Relaxed structures: La2Rh3CuAl4

In La2Rh3CuAl4, one Rh atom in 12 (4-fold site) was replaced by Mn, Ag or Pt. All runs used one cell of 40 atoms, in which the atoms and the lattice relaxed.

Mn substituting for Rh (4-fold site) in La2Rh3CuAl4 (P-4m2), 1 in 12, spin-polarized, relaxed in r2SCAN:
{"group": "I-4m2", "cell": {"a": 8.53, "c": 20.869}, "sites": [["Al", "2c", 0, 0.5, 0.25], ["Al", "2d", 0, 0.5, 0.75], ["Al", "4e", 0, 0, 0.2495], ["Al", "8h", 0.2487, 0.2513, 0.25], ["Al", "8i", 0, 0.252, 0.4428], ["Al", "8i", 0, 0.2574, 0.9347], ["Cu", "8g", 0.2435, 0.2435, 0], ["La", "8i", 0, 0.2432, 0.6227], ["La", "8i", 0, 0.2531, 0.1247], ["Mn", "2a", 0, 0, 0], ["Rh", "2b", 0, 0, 0.5], ["Rh", "4f", 0, 0.5, 0.5011], ["Rh", "8i", 0, 0.2494, 0.3168], ["Rh", "8i", 0, 0.2514, 0.8133]]}

Mn substituting for Rh (4-fold site) in La2Rh3CuAl4 (P-4m2), 1 in 12, spin-polarized, relaxed in PBEsol:
{"group": "I-4m2", "cell": {"a": 8.436, "c": 20.756}, "sites": [["Al", "2c", 0, 0.5, 0.25], ["Al", "2d", 0, 0.5, 0.75], ["Al", "4e", 0, 0, 0.25], ["Al", "8h", 0.2487, 0.2513, 0.25], ["Al", "8i", 0, 0.2515, 0.4414], ["Al", "8i", 0, 0.253, 0.9358], ["Cu", "8g", 0.2445, 0.2445, 0], ["La", "8i", 0, 0.246, 0.6228], ["La", "8i", 0, 0.2515, 0.1243], ["Mn", "2a", 0, 0, 0], ["Rh", "2b", 0, 0, 0.5], ["Rh", "4f", 0, 0.5, 0.5012], ["Rh", "8i", 0, 0.2497, 0.3176], ["Rh", "8i", 0, 0.251, 0.8146]]}

Mn substituting for Rh (4-fold site) in La2Rh3CuAl4 (P-4m2), 1 in 12, spin-polarized, relaxed in HSE06:
{"group": "I-4m2", "cell": {"a": 8.576, "c": 20.677}, "sites": [["Al", "2c", 0, 0.5, 0.25], ["Al", "2d", 0, 0.5, 0.75], ["Al", "4e", 0, 0, 0.249], ["Al", "8h", 0.2486, 0.2514, 0.25], ["Al", "8i", 0, 0.2528, 0.4432], ["Al", "8i", 0, 0.262, 0.9326], ["Cu", "8g", 0.2429, 0.2429, 0], ["La", "8i", 0, 0.2398, 0.6225], ["La", "8i", 0, 0.2549, 0.1252], ["Mn", "2a", 0, 0, 0], ["Rh", "2b", 0, 0, 0.5], ["Rh", "4f", 0, 0.5, 0.5009], ["Rh", "8i", 0, 0.2492, 0.316], ["Rh", "8i", 0, 0.2511, 0.8115]]}

Ag substituting for Rh (4-fold site) in La2Rh3CuAl4 (P-4m2), 1 in 12, relaxed in r2SCAN:
{"group": "I-4m2", "cell": {"a": 8.616, "c": 20.509}, "sites": [["Ag", "2a", 0, 0, 0], ["Al", "2c", 0, 0.5, 0.25], ["Al", "2d", 0, 0.5, 0.75], ["Al", "4e", 0, 0, 0.2491], ["Al", "8h", 0.249, 0.251, 0.75], ["Al", "8i", 0, 0.25, 0.4409], ["Al", "8i", 0, 0.259, 0.9379], ["Cu", "8g", 0.249, 0.249, 0.5], ["La", "8i", 0, 0.2448, 0.6224], ["La", "8i", 0, 0.2541, 0.1236], ["Rh", "2b", 0, 0, 0.5], ["Rh", "4f", 0, 0.5, 0.0017], ["Rh", "8i", 0, 0.2498, 0.8148], ["Rh", "8i", 0, 0.2499, 0.315]]}

Ag substituting for Rh (4-fold site) in La2Rh3CuAl4 (P-4m2), 1 in 12, relaxed in PBEsol:
{"group": "I-4m2", "cell": {"a": 8.519, "c": 20.484}, "sites": [["Ag", "2a", 0, 0, 0], ["Al", "2c", 0, 0.5, 0.25], ["Al", "2d", 0, 0.5, 0.75], ["Al", "4e", 0, 0, 0.2493], ["Al", "8h", 0.2492, 0.2508, 0.75], ["Al", "8i", 0, 0.2496, 0.4399], ["Al", "8i", 0, 0.2582, 0.9375], ["Cu", "8g", 0.2489, 0.2489, 0.5], ["La", "8i", 0, 0.2456, 0.6227], ["La", "8i", 0, 0.2538, 0.124], ["Rh", "2b", 0, 0, 0.5], ["Rh", "4f", 0, 0.5, 0.0018], ["Rh", "8i", 0, 0.2498, 0.3158], ["Rh", "8i", 0, 0.2499, 0.8154]]}

Ag substituting for Rh (4-fold site) in La2Rh3CuAl4 (P-4m2), 1 in 12, relaxed in HSE06:
{"group": "I-4m2", "cell": {"a": 8.696, "c": 20.113}, "sites": [["Ag", "2a", 0, 0, 0], ["Al", "2c", 0, 0.5, 0.25], ["Al", "2d", 0, 0.5, 0.75], ["Al", "4e", 0, 0, 0.2485], ["Al", "8h", 0.2483, 0.2517, 0.75], ["Al", "8i", 0, 0.2497, 0.4406], ["Al", "8i", 0, 0.2617, 0.9371], ["Cu", "8g", 0.2487, 0.2487, 0.5], ["La", "8i", 0, 0.2427, 0.6222], ["La", "8i", 0, 0.2557, 0.123], ["Rh", "2b", 0, 0, 0.5], ["Rh", "4f", 0, 0.5, 0.003], ["Rh", "8i", 0, 0.2494, 0.8132], ["Rh", "8i", 0, 0.2498, 0.3134]]}

Pt substituting for Rh (4-fold site) in La2Rh3CuAl4 (P-4m2), 1 in 12, relaxed in r2SCAN:
{"group": "I-4m2", "cell": {"a": 8.58, "c": 20.549}, "sites": [["Al", "2c", 0, 0.5, 0.25], ["Al", "2d", 0, 0.5, 0.75], ["Al", "4e", 0, 0, 0.2498], ["Al", "8h", 0.2498, 0.2502, 0.75], ["Al", "8i", 0, 0.2502, 0.4405], ["Al", "8i", 0, 0.2514, 0.9399], ["Cu", "8g", 0.2485, 0.2485, 0.5], ["La", "8i", 0, 0.2491, 0.6222], ["La", "8i", 0, 0.2514, 0.123], ["Pt", "2a", 0, 0, 0], ["Rh", "2b", 0, 0, 0.5], ["Rh", "4f", 0, 0.5, 0.0001], ["Rh", "8i", 0, 0.2499, 0.3154], ["Rh", "8i", 0, 0.2501, 0.8153]]}

Pt substituting for Rh (4-fold site) in La2Rh3CuAl4 (P-4m2), 1 in 12, relaxed in PBEsol:
{"group": "I-4m2", "cell": {"a": 8.496, "c": 20.474}, "sites": [["Al", "2c", 0, 0.5, 0.25], ["Al", "2d", 0, 0.5, 0.75], ["Al", "4e", 0, 0, 0.2498], ["Al", "8h", 0.25, 0.25, 0.25], ["Al", "8i", 0, 0.2501, 0.4398], ["Al", "8i", 0, 0.2516, 0.939], ["Cu", "8g", 0.249, 0.249, 0.5], ["La", "8i", 0, 0.249, 0.6224], ["La", "8i", 0, 0.2514, 0.1231], ["Pt", "2a", 0, 0, 0], ["Rh", "2b", 0, 0, 0.5], ["Rh", "4f", 0, 0.5, 0.0001], ["Rh", "8i", 0, 0.2498, 0.3161], ["Rh", "8i", 0, 0.2502, 0.8158]]}

Pt substituting for Rh (4-fold site) in La2Rh3CuAl4 (P-4m2), 1 in 12, relaxed in HSE06:
{"group": "I-4m2", "cell": {"a": 8.624, "c": 20.291}, "sites": [["Al", "2c", 0, 0.5, 0.25], ["Al", "2d", 0, 0.5, 0.75], ["Al", "4e", 0, 0, 0.2497], ["Al", "8h", 0.25, 0.25, 0.75], ["Al", "8i", 0, 0.2503, 0.4404], ["Al", "8i", 0, 0.2518, 0.9393], ["Cu", "8g", 0.2488, 0.2488, 0.5], ["La", "8i", 0, 0.2485, 0.6221], ["La", "8i", 0, 0.2518, 0.1228], ["Pt", "2a", 0, 0, 0], ["Rh", "2b", 0, 0, 0.5], ["Rh", "4f", 0, 0.5, 0.5], ["Rh", "8i", 0, 0.2498, 0.3145], ["Rh", "8i", 0, 0.25, 0.8141]]}
